Relaxed structures: Nb5N6

In Nb5N6, every N atom was replaced by C or As. Each began in the structure of Nb5N6, and the atoms and the lattice relaxed within its symmetry.

Nb5C6 (P63/mcm), relaxed in r2SCAN (VASP):
{"group": "P6_3/mcm", "cell": {"a": 5.499, "c": 10.095}, "sites": [["C", "12k", 0, 0.3467, 0.6277], ["Nb", "4d", "1/3", "2/3", 0], ["Nb", "6g", 0, 0.3192, 0.25]]}

Nb5As6 (P63/mcm), unstable to distortion according to a learned potential, relaxed in PBEsol (VASP):
{"group": "P6_3/mcm", "cell": {"a": 6.203, "c": 12.019}, "sites": [["As", "12k", 0, 0.3067, 0.6174], ["Nb", "4d", "1/3", "2/3", 0], ["Nb", "6g", 0, 0.3451, 0.25]]}

Nb5C6 (P63/mcm), held on the lattice of Nb5N6, relaxed in r2SCAN (VASP):
{"group": "P6_3/mcm", "cell": {"a": 5.209, "c": 10.406}, "sites": [["C", "12k", 0, 0.338, 0.6257], ["Nb", "4d", "1/3", "2/3", 0], ["Nb", "6g", 0, 0.3247, 0.25]]}
